Relaxed structures: Pb5SnS3Se3

In Pb5SnS3Se3, one S atom in 6 (next to 5 Pb and 1 Sn) was replaced by P, Cl or Br. All runs used one cell of 24 atoms, in which the atoms and the lattice relaxed.

Pb5SnS3Se3 (P1), relaxed in PBEsol (VASP):
24
Lattice="-2.4353 4.221 6.9039 2.43 4.2206 -6.9055 -10.9775 -2.1036 -0.0109" pbc="T T T"
Sn -8.421 2.118 -6.84
Pb -1.584 4.224 -5.755
Pb -5.755 4.227 -4.557
S -7.76 2.115 -4.137
Pb -9.705 0.008 -3.378
Pb -9.708 4.228 -3.379
Se -0.836 4.221 -2.881
Pb -2.932 2.114 -2.255
Pb -2.934 6.334 -2.256
S -4.962 4.224 -1.78
Pb -6.952 2.116 -1.177
S -8.971 0.005 -0.587
S -8.974 4.226 -0.588
Sn -10.853 2.118 0.065
Se -1.92 2.11 0.537
Se -1.923 6.331 0.536
Pb -4.016 4.224 1.15
Se -6.125 2.113 1.654
Se -6.128 6.333 1.653
Pb -8.188 4.227 2.347
S -10.193 2.115 2.768
Se -3.269 4.221 4.023
S -7.395 4.224 5.125
Pb -9.384 2.116 5.728

P substituting for S (next to 5 Pb and 1 Sn) in Pb5SnS3Se3 (P1), 1 in 6, relaxed in PBEsol (VASP):
24
Lattice="-2.4465 4.1984 6.8711 2.4393 4.1845 -6.8652 -10.9919 -2.0863 -0.0015" pbc="T T T"
Sn -8.404 2.104 -6.756
Pb -5.811 4.158 -4.546
P -7.756 2.1 -4.07
Pb -9.684 0.038 -3.407
Pb -9.686 4.16 -3.395
Se -0.83 4.185 -2.817
Pb -2.922 2.072 -2.267
S -4.971 0 -1.716
S -4.992 4.18 -1.707
Pb -6.974 2.098 -1.251
S -8.994 -0.016 -0.535
S -8.992 4.216 -0.533
Sn -10.891 2.113 0.028
Se -1.895 2.108 0.561
Se -1.896 6.295 0.553
Pb -4.056 0.029 1.107
Pb -4.037 4.191 1.154
Se -6.087 2.108 1.669
Se -6.106 6.304 1.679
Pb -8.259 4.242 2.315
S -10.189 2.109 2.798
Se -3.306 4.187 4.068
Pb -5.379 2.109 4.573
Pb -9.406 2.093 5.675

Cl substituting for S (next to 5 Pb and 1 Sn) in Pb5SnS3Se3 (P1), 1 in 6, relaxed in PBEsol (VASP):
24
Lattice="-2.4585 4.226 6.9274 2.4381 4.3302 -6.9983 -10.8956 -2.1127 0.059" pbc="T T T"
Pb -1.521 4.304 -5.86
Cl -7.67 2.193 -4.042
Se -0.811 4.3 -2.889
Pb -2.97 2.194 -2.3
Pb -2.949 6.41 -2.279
S -4.907 4.305 -1.754
S -4.9 0.019 -1.728
Pb -6.889 2.157 -1.088
S -8.902 4.295 -0.567
S -8.891 0.028 -0.521
Sn -10.771 2.162 0.045
Se -1.912 6.419 0.532
Se -1.909 2.138 0.551
Pb -4.005 4.314 1.023
Se -6.079 2.14 1.736
Se -6.097 6.416 1.675
Pb -8.093 0.077 2.326
Pb -8.092 4.208 2.318
S -10.121 2.139 2.868
Pb -12.143 0.064 3.586
Pb -12.148 4.209 3.564
Se -3.261 4.251 4.084
Pb -9.374 2.123 5.76
Sn -13.265 2.13 6.858

Br substituting for S (next to 5 Pb and 1 Sn) in Pb5SnS3Se3 (P1), 1 in 6, relaxed in PBEsol (VASP):
24
Lattice="-2.4656 4.2375 6.9415 2.4439 4.3459 -7.0153 -10.9238 -2.1178 0.06" pbc="T T T"
Pb -1.505 4.309 -5.871
Br -7.693 2.202 -4.072
Se -0.813 4.312 -2.894
Pb -3.001 2.208 -2.304
Pb -2.967 6.42 -2.265
S -4.937 4.321 -1.763
Pb -6.896 2.162 -1.047
S -8.924 4.305 -0.568
S -8.915 0.032 -0.522
Sn -10.789 2.172 0.05
Se -1.913 2.143 0.549
Se -1.898 6.441 0.533
Pb -4.007 4.344 1.009
Se -6.112 6.437 1.675
Se -6.025 2.147 1.754
Pb -8.072 0.117 2.32
Pb -8.07 4.183 2.318
S -10.144 2.146 2.875
Pb -1.295 2.216 3.547
Pb -1.298 6.305 3.526
Se -3.337 4.264 4.068
S -7.38 4.255 5.211
Pb -9.41 2.128 5.773
Sn -13.324 2.147 6.831
